Relaxed structures: FeCo4Ga3

In FeCo4Ga3, one Fe atom in 4 was replaced by Ni, Cu or Os. All runs used one cell of 32 atoms, in which the atoms and the lattice relaxed.

FeCo4Ga3 (P4/mmm), spin-polarized, relaxed in r2SCAN:
{"group": "P4/mmm", "cell": {"a": 2.848, "c": 11.42}, "sites": [["Co", "2h", 0.5, 0.5, 0.1201], ["Co", "2h", 0.5, 0.5, 0.3751], ["Fe", "1a", 0, 0, 0], ["Ga", "1b", 0, 0, 0.5], ["Ga", "2g", 0, 0, 0.248]]}

Ni substituting for Fe in FeCo4Ga3 (P4/mmm), 1 in 4, spin-polarized, relaxed in r2SCAN:
{"group": "I4/mmm", "cell": {"a": 5.675, "c": 22.932}, "sites": [["Co", "16m", 0.2498, 0.2498, 0.0601], ["Co", "16m", 0.25, 0.25, 0.1875], ["Fe", "2b", 0, 0, 0.5], ["Fe", "4c", 0, 0.5, 0], ["Ga", "4d", 0, 0.5, 0.25], ["Ga", "4e", 0, 0, 0.1235], ["Ga", "4e", 0, 0, 0.25], ["Ga", "4e", 0, 0, 0.3763], ["Ga", "8g", 0, 0.5, 0.1237], ["Ni", "2a", 0, 0, 0]]}

Ni substituting for Fe in FeCo4Ga3 (P4/mmm), 1 in 4, spin-polarized, relaxed in PBEsol:
{"group": "I4/mmm", "cell": {"a": 5.662, "c": 22.593}, "sites": [["Co", "16m", 0.2479, 0.2479, 0.44], ["Co", "16m", 0.2493, 0.2493, 0.187], ["Fe", "2b", 0, 0, 0.5], ["Fe", "4c", 0, 0.5, 0], ["Ga", "4d", 0, 0.5, 0.25], ["Ga", "4e", 0, 0, 0.1218], ["Ga", "4e", 0, 0, 0.2501], ["Ga", "4e", 0, 0, 0.3764], ["Ga", "8g", 0, 0.5, 0.1229], ["Ni", "2a", 0, 0, 0]]}

Cu substituting for Fe in FeCo4Ga3 (P4/mmm), 1 in 4, spin-polarized, relaxed in r2SCAN (doubtful):
{"group": "I4/mmm", "cell": {"a": 5.773, "c": 22.267}, "sites": [["Co", "16m", 0.2467, 0.2467, 0.4391], ["Co", "16m", 0.2492, 0.2492, 0.1871], ["Cu", "2a", 0, 0, 0], ["Fe", "2b", 0, 0, 0.5], ["Fe", "4c", 0, 0.5, 0], ["Ga", "4d", 0, 0.5, 0.25], ["Ga", "4e", 0, 0, 0.1231], ["Ga", "4e", 0, 0, 0.2502], ["Ga", "4e", 0, 0, 0.3754], ["Ga", "8g", 0, 0.5, 0.1239]]}

Cu substituting for Fe in FeCo4Ga3 (P4/mmm), 1 in 4, spin-polarized, relaxed in PBEsol:
{"group": "I4/mmm", "cell": {"a": 5.692, "c": 22.368}, "sites": [["Co", "16m", 0.2464, 0.2464, 0.4394], ["Co", "16m", 0.2493, 0.2493, 0.187], ["Cu", "2a", 0, 0, 0], ["Fe", "2b", 0, 0, 0.5], ["Fe", "4c", 0, 0.5, 0], ["Ga", "4d", 0, 0.5, 0.25], ["Ga", "4e", 0, 0, 0.1216], ["Ga", "4e", 0, 0, 0.2501], ["Ga", "4e", 0, 0, 0.3767], ["Ga", "8g", 0, 0.5, 0.1226]]}

Os substituting for Fe in FeCo4Ga3 (P4/mmm), 1 in 4, spin-polarized, relaxed in r2SCAN:
{"group": "I4/mmm", "cell": {"a": 5.733, "c": 22.871}, "sites": [["Co", "16m", 0.2469, 0.2469, 0.439], ["Co", "16m", 0.2491, 0.2491, 0.1879], ["Fe", "2b", 0, 0, 0.5], ["Fe", "4c", 0, 0.5, 0], ["Ga", "4d", 0, 0.5, 0.25], ["Ga", "4e", 0, 0, 0.1248], ["Ga", "4e", 0, 0, 0.2504], ["Ga", "4e", 0, 0, 0.374], ["Ga", "8g", 0, 0.5, 0.1256], ["Os", "2a", 0, 0, 0]]}

Os substituting for Fe in FeCo4Ga3 (P4/mmm), 1 in 4, spin-polarized, relaxed in PBEsol:
{"group": "I4/mmm", "cell": {"a": 5.665, "c": 22.888}, "sites": [["Co", "16m", 0.2443, 0.2443, 0.4388], ["Co", "16m", 0.2483, 0.2483, 0.1877], ["Fe", "2b", 0, 0, 0.5], ["Fe", "4c", 0, 0.5, 0], ["Ga", "4d", 0, 0.5, 0.25], ["Ga", "4e", 0, 0, 0.1228], ["Ga", "4e", 0, 0, 0.2505], ["Ga", "4e", 0, 0, 0.3739], ["Ga", "8g", 0, 0.5, 0.1243], ["Os", "2a", 0, 0, 0]]}
